Relaxed structures: IrPt3Ge2Si2

The amount of As in IrPt3Ge2Si2 was varied, by putting it in place of one Ge atom (next to 2 Ge, 1 Ir and 5 Pt) in cells of 32 and 16 atoms. In each cell the atoms and the lattice relaxed.

As substituting for Ge (next to 2 Ge, 1 Ir and 5 Pt) in IrPt3Ge2Si2 (Pm), 12.5% As, relaxed in PBE (Quantum ESPRESSO):
32
Lattice="-5.6225 0 6.1439 5.64 0 6.1606 5.6313 7.331 0.0083" pbc="T T T"
Pt 2.799 1.863 1.967
Pt 2.817 5.514 1.955
Si 1.072 0 2.584
Si 1.078 3.666 2.582
Si -1.097 1.835 3.609
Si 4.53 1.832 3.626
Si 4.535 5.496 3.617
Ir -2.798 0 4.214
Ir 2.831 0 4.206
Ir 2.836 3.677 4.215
Pt 0.002 0 4.844
Pt -0.003 3.663 4.856
Pt 5.628 3.668 4.864
Ge 1.831 1.836 5.605
Ge 1.792 5.486 5.593
Ge 7.462 5.495 5.613
As -1.798 0 6.646
Ge 3.841 0 6.648
Ge -1.795 3.673 6.651
Ge 3.836 3.658 6.659
Pt 5.678 1.83 7.461
Pt 0.053 1.853 7.453
Pt 0.046 5.501 7.453
Pt 5.684 5.478 7.462
Pt 2.826 1.817 8.107
Pt 2.808 5.468 8.119
Si 1.082 0 8.733
Si 1.087 3.665 8.734
Si 4.539 5.499 9.778
Ir 2.845 3.653 10.368
Pt 0.008 0 11.007
Ge 1.801 1.845 11.745

As substituting for Ge (next to 2 Ge, 1 Ir and 5 Pt) in IrPt3Ge2Si2 (Pm), 25% As, relaxed in PBE (Quantum ESPRESSO):
16
Lattice="-5.6412 3.6781 -0.007 5.6412 3.6781 0.007 -0.0073 3.6781 -6.1449" pbc="T T T"
As -1.817 7.356 -5.648
Ge 3.831 7.356 -5.643
Pt 0.034 5.495 -4.841
Pt 0.034 9.218 -4.841
Pt -2.842 5.487 -4.186
Pt 2.799 5.547 -4.179
Si 1.074 3.678 -3.568
Si 1.075 7.356 -3.569
Si -1.107 5.533 -2.538
Si 4.534 5.502 -2.531
Ir -2.807 3.678 -1.926
Ir 2.831 3.678 -1.945
Pt -0.015 3.678 -1.317
Pt 0.001 7.356 -1.294
Ge 1.799 1.858 -0.559
Ge 1.799 5.499 -0.559
